Relaxed structures: Ge11SiC4

In Ge11SiC4, one C atom in 8 (site 1 of 4) was replaced by B or N. All runs used one cell of 32 atoms, in which the atoms and the lattice relaxed.

B substituting for C (site 1 of 4) in Ge11SiC4 (Pm), 1 in 8, relaxed in r2SCAN:
32
Lattice="0 -7.0685 0 -8.5572 0 -0.0145 0.3965 3.5343 -8.7956" pbc="T T T"
Ge -4.785 -3.534 -8.342
Ge -4.814 0 -8.317
Ge -1.149 -3.534 -7.87
C 0.003 -1.74 -7.945
C 0.003 1.74 -7.945
Ge -1.196 0 -7.818
C -5.164 -1.759 -7.21
C -5.164 1.759 -7.21
Ge -7.088 -1.767 -6.526
Ge -7.088 1.767 -6.526
Ge -2.456 -3.534 -5.863
Ge -2.466 0 -5.774
Si -3.964 -1.776 -5.729
Si -3.964 1.776 -5.729
Ge -7.359 -3.534 -4.899
Ge -7.354 0 -4.923
Ge -0.998 -3.534 -4.029
Ge -0.959 0 -3.958
Ge -4.528 -5.293 -3.38
Ge -4.528 -1.775 -3.38
Ge -6.017 -3.534 -2.851
Ge -6.004 0 -2.93
Ge -0.95 -5.263 -2.443
Ge -0.95 -1.805 -2.443
Ge -3.086 -5.301 -1.394
Ge -3.086 -1.768 -1.394
C -6.695 -3.534 -0.951
B -6.687 0 -0.991
Ge -7.771 -5.281 -0.797
Ge -7.771 -1.787 -0.797
C -3.292 -3.534 -0.296
C -3.243 0 -0.298

B substituting for C (site 1 of 4) in Ge11SiC4 (Pm), 1 in 8, relaxed in PBEsol:
32
Lattice="0 -7.0383 0 -8.5298 0 -0.0209 0.3886 3.5191 -8.8026" pbc="T T T"
Ge -4.771 -3.519 -8.348
Ge -4.801 0 -8.322
C -0.009 -1.732 -7.96
C -0.009 1.732 -7.96
Ge -1.142 -3.519 -7.89
Ge -1.196 0 -7.832
C -5.163 -1.753 -7.234
C -5.163 1.753 -7.234
Ge -7.08 -1.762 -6.546
Ge -7.08 1.762 -6.546
Ge -2.46 -3.519 -5.891
Ge -2.472 0 -5.787
Si -3.979 -1.771 -5.745
Si -3.979 1.771 -5.745
Ge -7.337 -3.519 -4.9
Ge -7.331 0 -4.929
Ge -1.019 -3.519 -4.041
Ge -0.973 0 -3.961
Ge -4.496 -5.268 -3.39
Ge -4.496 -1.77 -3.39
Ge -5.986 0 -2.929
Ge -6.001 -3.519 -2.845
Ge -0.935 -5.236 -2.436
Ge -0.935 -1.802 -2.436
Ge -3.074 -5.277 -1.383
Ge -3.074 -1.761 -1.383
B -6.657 0 -0.992
C -6.664 -3.519 -0.946
Ge -7.73 -5.257 -0.795
Ge -7.73 -1.782 -0.795
C -3.282 -3.519 -0.29
C -3.232 0 -0.293

N substituting for C (site 1 of 4) in Ge11SiC4 (Pm), 1 in 8, relaxed in r2SCAN:
32
Lattice="0 -7.2712 0 -8.4179 0 -0.0565 0.346 3.6356 -8.6875" pbc="T T T"
Ge -4.764 -3.636 -8.217
Ge -4.765 0 -8.245
C -0.03 -1.82 -7.854
C -0.03 1.82 -7.854
Ge -1.196 -3.636 -7.769
Ge -1.185 0 -7.776
C -5.13 -1.822 -7.198
C -5.13 1.822 -7.198
Ge -7.022 -1.819 -6.442
Ge -7.022 1.819 -6.442
Ge -2.481 0 -5.755
Ge -2.488 -3.636 -5.739
Si -3.928 -1.812 -5.701
Si -3.928 1.812 -5.701
Ge -7.249 -3.636 -4.928
Ge -7.238 0 -4.926
Ge -0.988 -3.636 -3.915
Ge -0.984 0 -3.93
Ge -4.501 -5.459 -3.313
Ge -4.501 -1.812 -3.313
Ge -5.895 -3.636 -2.892
Ge -5.913 0 -2.855
Ge -0.935 -5.46 -2.454
Ge -0.935 -1.811 -2.454
Ge -3.043 -5.453 -1.368
Ge -3.043 -1.818 -1.368
C -6.562 -3.636 -0.989
N -6.564 0 -0.957
Ge -7.63 -5.392 -0.843
Ge -7.63 -1.88 -0.843
C -3.208 -3.636 -0.327
C -3.232 0 -0.335

N substituting for C (site 1 of 4) in Ge11SiC4 (Pm), 1 in 8, relaxed in PBEsol:
32
Lattice="0 -7.1684 0 -8.3901 0 -0.0603 0.3414 3.5842 -8.7691" pbc="T T T"
Ge -4.746 -3.584 -8.267
Ge -4.745 0 -8.314
C -0.042 -1.793 -7.953
C -0.042 1.793 -7.953
Ge -1.199 -3.584 -7.857
Ge -1.18 0 -7.869
C -5.129 -1.791 -7.272
C -5.129 1.791 -7.272
Ge -7.018 -1.791 -6.557
Ge -7.018 1.791 -6.557
Ge -2.497 -3.584 -5.82
Si -3.958 -1.775 -5.76
Ge -2.466 0 -5.834
Si -3.958 1.775 -5.76
Ge -7.225 -3.584 -4.934
Ge -7.179 0 -4.944
Ge -1.025 -3.584 -3.967
Ge -0.984 0 -3.994
Ge -4.442 -5.4 -3.364
Ge -4.442 -1.768 -3.364
Ge -5.867 -3.584 -2.897
Ge -5.93 0 -2.84
Ge -0.918 -5.386 -2.464
Ge -0.918 -1.782 -2.464
Ge -3.033 -5.381 -1.364
Ge -3.033 -1.788 -1.364
C -6.518 -3.584 -0.993
Ge -7.585 -5.324 -0.85
Ge -7.585 -1.845 -0.85
N -6.535 0 -0.921
C -3.199 -3.584 -0.328
C -3.231 0 -0.324
